Computed properties of Mg4CoCu3 (P4/mmm)

This crystal was modelled from Mg4IrCu3 (P4/mmm) by replacing Ir by Co.

We optimised the atoms and lattice with plane-wave r2SCAN in our DFT code, keeping the symmetry. For comparison we relaxed it with the hybrid HSE06 (our DFT code), PBEsol (our DFT code) and the machine-learned potential SevenNet-0.

Computing times, on virtual CPUs of a shared AMD EPYC server
Method | k-points | One run
r2SCAN (our DFT code) | 8×8×6 | 1.9 min on 1 CPU
PBEsol (our DFT code) | 8×8×6 | 61 s on 1 CPU
r2SCAN+SOC (VASP) | 8×8×6 | not given
LAK (VASP) | 8×8×6 | not given
HSE06 (our DFT code) | 7×7×5 | 45 s on 8 CPUs
SevenNet-0 | n/a | under 1 s on 1 CPU
PBEsol+DMFT (w2dynamics) | 10×10×6 | not given
One run is the wall time to compute the 8-atom cell from scratch, at fixed geometry with those k-points, plus any analysis of its bands, orbitals and charges, which differs between methods. DMFT's k-points and times are for primitive cells, which can have fewer atoms, and one run covers its bands and all the iterations of its loop.

r2SCAN tends to overstate a metal's moments. HSE06 tends to make a metal's bands too wide and its moments too large, so a GGA is often nearer to measurement. The density of states is a broadened average over interpolated bands, and can be 20% or more from the value at the Fermi level itself. Bulk Mg4CoCu3 was computed with parallel spins. At its relaxed geometry under PBEsol, the lower of two antiparallel starts ends about 15 meV per magnetic atom higher, and no other order was tried. That test may not hold for r2SCAN, which finds much larger moments.

Tetragonal, P4/mmm (No. 123), with a = 4.409 Å, c = 6.177 Å
Mg 4i (0, 1/2, 0.247)
Cu 1b (0, 0, 1/2), 1c (1/2, 1/2, 0), 1d (1/2, 1/2, 1/2)
Co 1a (0, 0, 0)

Property | r2SCAN | HSE06 | PBEsol | SevenNet-0
Formation energy (eV/atom) | 0.010 | −0.093 | 0.028 | −0.036
Spin moment per atom (μB) | 0.15 | 0.22 | 0.11 | n/a
Volume per atom (Å³) | 15.01 | 15.86 | 14.63 | 15.16
Bulk modulus (GPa) | 75 | 65 | 80 | 75
Density of states at E_F (states/eV per atom) | 0.33 | 0.28 | 0.45 | n/a
Shear modulus (GPa) | 45 | n/a | 42 | 27
Debye temperature from elasticity (K) | 412 | n/a | 395 | 324
Highest phonon at Γ (cm⁻¹) | n/a | 282 | 307 | 289

It has no band gap in r2SCAN. It has none in HSE06 either. r2SCAN-L in the program VASP has no result, as it failed a test of convergence. Dynamical mean-field theory (PBEsol+DMFT in w2dynamics; U = 7.3 eV and J = 0.88 eV on Co d) describes the paramagnet at 600 K. Such results depend on U and J. The paramagnet is a Fermi liquid. It has a mass enhancement of 1.8 and no large unscreened d moment.

At 0 K, PBEsol finds no imaginary vibration at the zone centre.